Relaxed structures: HfSnSe2Te2

Biaxial strain was applied to a sheet of HfSnSe2Te2 in its plane. Positive strain is tensile. Only the atoms relaxed in the strained cells.

A sheet of HfSnSe2Te2, relaxed in PBEsol (VASP):
6
Lattice="6.9102 0 0 0 3.8089 0 0 0 16.3799" pbc="T T F"
Te 1.981 0 6.488
Te 5.962 1.904 6.568
Sn 3.512 1.904 8.127
Hf 6.908 0 8.612
Se 4.599 0 9.796
Se 1.223 1.904 9.889

A sheet of HfSnSe2Te2, relaxed in PBE (CP2K):
6
Lattice="7.0329 0 0 0 3.8893 0 0 0 16.3799" pbc="T T F"
Te 2.028 0 6.471
Te 6.067 1.945 6.543
Sn 3.585 1.945 8.138
Hf 0 0 8.602
Se 4.707 0 9.822
Se 1.195 1.945 9.905

A sheet of HfSnSe2Te2, -1% biaxial strain in its plane, relaxed in PBEsol (VASP):
6
Lattice="6.8416 0 0 0 3.7708 0 0 0 16.3799" pbc="T T F"
Te 1.97 0 6.468
Te 5.891 1.885 6.552
Sn 3.472 1.885 8.14
Hf 0 0 8.6
Se 4.556 0 9.817
Se 1.214 1.885 9.904

A sheet of HfSnSe2Te2, -1% biaxial strain in its plane, relaxed in PBE (CP2K):
6
Lattice="6.9624 0 0 0 3.8503 0 0 0 16.3799" pbc="T T F"
Te 2.01 0 6.449
Te 5.998 1.925 6.53
Sn 3.543 1.925 8.148
Hf 0.002 0 8.594
Se 4.662 0 9.841
Se 1.192 1.925 9.919

A sheet of HfSnSe2Te2, -0.5% biaxial strain in its plane, relaxed in PBEsol (VASP):
6
Lattice="6.8761 0 0 0 3.7899 0 0 0 16.3799" pbc="T T F"
Te 1.976 0 6.478
Te 5.927 1.895 6.56
Sn 3.492 1.895 8.134
Hf 6.875 0 8.606
Se 4.578 0 9.807
Se 1.219 1.895 9.896

A sheet of HfSnSe2Te2, -0.5% biaxial strain in its plane, relaxed in PBE (CP2K):
6
Lattice="6.9976 0 0 0 3.8698 0 0 0 16.3799" pbc="T T F"
Te 2.019 0 6.46
Te 6.033 1.935 6.536
Sn 3.563 1.935 8.143
Hf 0.001 0 8.598
Se 4.684 0 9.832
Se 1.194 1.935 9.912

A sheet of HfSnSe2Te2, +0.5% biaxial strain in its plane, relaxed in PBEsol (VASP):
6
Lattice="6.9452 0 0 0 3.828 0 0 0 16.3799" pbc="T T F"
Te 1.988 0 6.499
Te 5.999 1.914 6.576
Sn 3.533 1.914 8.12
Hf 6.942 0 8.618
Se 4.621 0 9.785
Se 1.227 1.914 9.882

A sheet of HfSnSe2Te2, +0.5% biaxial strain in its plane, relaxed in PBE (CP2K):
6
Lattice="7.0679 0 0 0 3.9087 0 0 0 16.3799" pbc="T T F"
Te 2.035 0 6.482
Te 6.103 1.954 6.55
Sn 3.608 1.954 8.129
Hf 0 0 8.609
Se 4.728 0 9.811
Se 1.196 1.954 9.9

A sheet of HfSnSe2Te2, +1% biaxial strain in its plane, relaxed in PBEsol (VASP):
6
Lattice="6.9798 0 0 0 3.847 0 0 0 16.3799" pbc="T T F"
Te 1.994 0 6.51
Te 6.034 1.924 6.584
Sn 3.553 1.924 8.113
Hf 6.976 0 8.624
Se 4.643 0 9.774
Se 1.229 1.924 9.876

A sheet of HfSnSe2Te2, +1% biaxial strain in its plane, relaxed in PBE (CP2K):
6
Lattice="7.1031 0 0 0 3.9281 0 0 0 16.3799" pbc="T T F"
Te 2.04 0 6.493
Te 6.141 1.964 6.558
Sn 3.632 1.964 8.116
Hf -0.001 0 8.619
Se 4.748 0 9.798
Se 1.197 1.964 9.896
